Relaxed structures: In3AlN4

The amount of Sn in In3AlN4 was varied, by putting it in place of one Al atom (site 2 of 2) in cells of 64 and 32 atoms. In each cell the atoms and the lattice relaxed.

In3AlN4 (P3m1), relaxed in r2SCAN:
{"group": "P3m1", "cell": {"a": 3.435, "c": 22.344}, "sites": [["Al", "1a", 0, 0, 0.6364], ["Al", "1c", "2/3", "1/3", 0.7425], ["In", "1a", 0, 0, 0.1222], ["In", "1a", 0, 0, 0.3843], ["In", "1a", 0, 0, 0.8601], ["In", "1c", "2/3", "1/3", 0.2533], ["In", "1c", "2/3", "1/3", 0.5156], ["In", "1c", "2/3", "1/3", 0.9911], ["N", "1a", 0, 0, 0.2189], ["N", "1a", 0, 0, 0.4811], ["N", "1a", 0, 0, 0.72], ["N", "1a", 0, 0, 0.9568], ["N", "1c", "2/3", "1/3", 0.0879], ["N", "1c", "2/3", "1/3", 0.35], ["N", "1c", "2/3", "1/3", 0.6139], ["N", "1c", "2/3", "1/3", 0.826]]}

In3AlN4 (P3m1), relaxed in PBEsol:
{"group": "P3m1", "cell": {"a": 3.43, "c": 22.298}, "sites": [["Al", "1a", 0, 0, 0.636], ["Al", "1c", "2/3", "1/3", 0.7422], ["In", "1a", 0, 0, 0.1223], ["In", "1a", 0, 0, 0.3843], ["In", "1a", 0, 0, 0.8603], ["In", "1c", "2/3", "1/3", 0.2533], ["In", "1c", "2/3", "1/3", 0.5155], ["In", "1c", "2/3", "1/3", 0.9913], ["N", "1a", 0, 0, 0.219], ["N", "1a", 0, 0, 0.481], ["N", "1a", 0, 0, 0.72], ["N", "1a", 0, 0, 0.957], ["N", "1c", "2/3", "1/3", 0.088], ["N", "1c", "2/3", "1/3", 0.35], ["N", "1c", "2/3", "1/3", 0.6137], ["N", "1c", "2/3", "1/3", 0.8263]]}

Sn substituting for Al (site 2 of 2) in In3AlN4 (P3m1), 12.5% Sn, relaxed in r2SCAN:
{"group": "P3m1", "cell": {"a": 6.897, "c": 22.432}, "sites": [["Al", "1c", "2/3", "1/3", 0.6347], ["Al", "3d", 0.1704, 0.3407, 0.6329], ["Al", "3d", 0.5004, 0.0008, 0.7423], ["In", "1a", 0, 0, 0.2536], ["In", "1a", 0, 0, 0.5147], ["In", "1a", 0, 0, 0.9925], ["In", "1c", "2/3", "1/3", 0.1237], ["In", "1c", "2/3", "1/3", 0.3832], ["In", "1c", "2/3", "1/3", 0.8612], ["In", "3d", 0.0004, 0.5002, 0.2536], ["In", "3d", 0.1665, 0.333, 0.3838], ["In", "3d", 0.1665, 0.3331, 0.1232], ["In", "3d", 0.1698, 0.3396, 0.8629], ["In", "3d", 0.5005, 0.0009, 0.5134], ["In", "3d", 0.5006, 0.0012, 0.9931], ["N", "1a", 0, 0, 0.0883], ["N", "1a", 0, 0, 0.3503], ["N", "1a", 0, 0, 0.6164], ["N", "1a", 0, 0, 0.8306], ["N", "1c", "2/3", "1/3", 0.2198], ["N", "1c", "2/3", "1/3", 0.4805], ["N", "1c", "2/3", "1/3", 0.7189], ["N", "1c", "2/3", "1/3", 0.9569], ["N", "3d", 0.0004, 0.5002, 0.6129], ["N", "3d", 0.0006, 0.5003, 0.3503], ["N", "3d", 0.1662, 0.3323, 0.4815], ["N", "3d", 0.1666, 0.3332, 0.2194], ["N", "3d", 0.1672, 0.3344, 0.9579], ["N", "3d", 0.1759, 0.3517, 0.7174], ["N", "3d", 0.5001, 0.0002, 0.8253], ["N", "3d", 0.5002, 0.0004, 0.0888], ["Sn", "1a", 0, 0, 0.739]]}

Sn substituting for Al (site 2 of 2) in In3AlN4 (P3m1), 12.5% Sn, relaxed in PBEsol:
{"group": "P3m1", "cell": {"a": 6.886, "c": 22.378}, "sites": [["Al", "1c", "2/3", "1/3", 0.6342], ["Al", "3d", 0.17, 0.3401, 0.6323], ["Al", "3d", 0.5006, 0.0013, 0.742], ["In", "1a", 0, 0, 0.2536], ["In", "1a", 0, 0, 0.5146], ["In", "1a", 0, 0, 0.9926], ["In", "1c", "2/3", "1/3", 0.1237], ["In", "1c", "2/3", "1/3", 0.3832], ["In", "1c", "2/3", "1/3", 0.8614], ["In", "3d", 0.0004, 0.5002, 0.2536], ["In", "3d", 0.1665, 0.333, 0.3838], ["In", "3d", 0.1665, 0.333, 0.1233], ["In", "3d", 0.17, 0.3399, 0.8631], ["In", "3d", 0.5005, 0.001, 0.5133], ["In", "3d", 0.5006, 0.0012, 0.9933], ["N", "1a", 0, 0, 0.0884], ["N", "1a", 0, 0, 0.3503], ["N", "1a", 0, 0, 0.6159], ["N", "1a", 0, 0, 0.8312], ["N", "1c", "2/3", "1/3", 0.2198], ["N", "1c", "2/3", "1/3", 0.4803], ["N", "1c", "2/3", "1/3", 0.7189], ["N", "1c", "2/3", "1/3", 0.9572], ["N", "3d", 0.0001, 0.5001, 0.6127], ["N", "3d", 0.0006, 0.5003, 0.3503], ["N", "3d", 0.1662, 0.3325, 0.4813], ["N", "3d", 0.1666, 0.3332, 0.2195], ["N", "3d", 0.1672, 0.3344, 0.9582], ["N", "3d", 0.1758, 0.3517, 0.7173], ["N", "3d", 0.5002, 0.0003, 0.0889], ["N", "3d", 0.5002, 0.0004, 0.8256], ["Sn", "1a", 0, 0, 0.7393]]}

Sn substituting for Al (site 2 of 2) in In3AlN4 (P3m1), 25% Sn, spin-polarized, relaxed in r2SCAN:
32
Lattice="3.4673 0 0 -1.7336 3.0027 0 0 0 45.0822" pbc="T T T"
N 1.734 1.001 1.891
In 0 0 2.625
N 0 0 4.802
In 1.734 1.001 5.531
N 1.734 1.001 7.715
In 0 0 8.434
N 0 0 10.633
In 1.734 1.001 11.336
N 1.734 1.001 13.593
Al 0 0 14.007
N 0 0 15.944
Sn 1.734 1.001 16.726
N 1.734 1.001 18.825
In 0 0 19.681
N 0 0 21.804
In 1.734 1.001 22.601
N 1.734 1.001 24.741
In 0 0 25.516
N 0 0 27.667
In 1.734 1.001 28.428
N 1.734 1.001 30.586
In 0 0 31.338
N 0 0 33.501
In 1.734 1.001 34.251
N 1.734 1.001 36.449
Al 0 0 36.94
N 0 0 38.805
Al 1.734 1.001 39.291
N 1.734 1.001 41.16
In 0 0 41.893
N 0 0 44.062
In 1.734 1.001 44.801

Sn substituting for Al (site 2 of 2) in In3AlN4 (P3m1), 25% Sn, spin-polarized, relaxed in PBEsol:
32
Lattice="3.4613 0 0 -1.7306 2.9975 0 0 0 44.9768" pbc="T T T"
N 1.731 0.999 1.89
In 0 0 2.623
N 0 0 4.793
In 1.731 0.999 5.521
N 1.731 0.999 7.698
In 0 0 8.417
N 0 0 10.607
In 1.731 0.999 11.312
N 1.731 0.999 13.558
Al 0 0 13.965
N 0 0 15.907
Sn 1.731 0.999 16.692
N 1.731 0.999 18.792
In 0 0 19.638
N 0 0 21.758
In 1.731 0.999 22.548
N 1.731 0.999 24.685
In 0 0 25.454
N 0 0 27.601
In 1.731 0.999 28.358
N 1.731 0.999 30.512
In 0 0 31.26
N 0 0 33.419
In 1.731 0.999 34.166
N 1.731 0.999 36.359
Al 0 0 36.842
N 0 0 38.713
Al 1.731 0.999 39.192
N 1.731 0.999 41.069
In 0 0 41.8
N 0 0 43.964
In 1.731 0.999 44.7
